Crystal record: VNbSe5 (P2/m)

VNbSe5 was modelled from TaNbO5 (P2/m; itself made from Ta2O5 by substitution) by replacing O by Se, then replacing Ta by V.

The geometry is from PBEsol (Quantum ESPRESSO, 50 Ry cutoff) under symmetry constraints. Single-point runs followed with r2SCAN (VASP). Values from the machine-learned potential PET-MAD-S 1.6 follow a separate relaxation.

Computing times, on virtual CPUs of a shared server
Method | k-points | One run
PBEsol (Quantum ESPRESSO) | 5×8×2 | 6 min on 8 CPUs
r2SCAN (VASP) | 5×8×2 | not given
PET-MAD-S 1.6 | n/a | under 1 s on 1 CPU
One run is the wall time to compute the 14-atom cell from scratch, at fixed geometry with those k-points, plus any analysis of its bands, orbitals and charges, which differs between methods.

A machine-learned potential finds that this structure, once disturbed, distorts and gains at least 29 meV per atom. The density of states is a broadened average over interpolated bands, and can be 20% or more from the value at the Fermi level itself.

Monoclinic, P2/m (No. 10), with a = 6.000 Å, b = 3.754 Å, c = 15.606 Å, β = 91.7°
Se 2m (0.564, 0, 0.1083), 2m (0.125, 0, 0.3869), 2n (0.688, 1/2, 0.2972), 2n (0.179, 1/2, 0.2143), 1b (0, 1/2, 0), 1h (1/2, 1/2, 1/2)
Nb 2n (0.820, 1/2, 0.1398)
V 2n (0.347, 1/2, 0.3614)

Formation energy (eV/atom): PBEsol gives −0.316, PET-MAD-S 1.6 gives −0.427
Volume per atom (Å³): PBEsol gives 25.09, PET-MAD-S 1.6 gives 28.62
Density of states within 0.4 eV of E_F (states/eV per atom): PBEsol gives 0.54, r2SCAN gives 0.44

It has no band gap in PBEsol, and the states at the Fermi level are mainly Se p and V d.

At 0 K, PET-MAD-S 1.6 finds it unstable, with imaginary vibration at the zone centre (down to 27i cm⁻¹).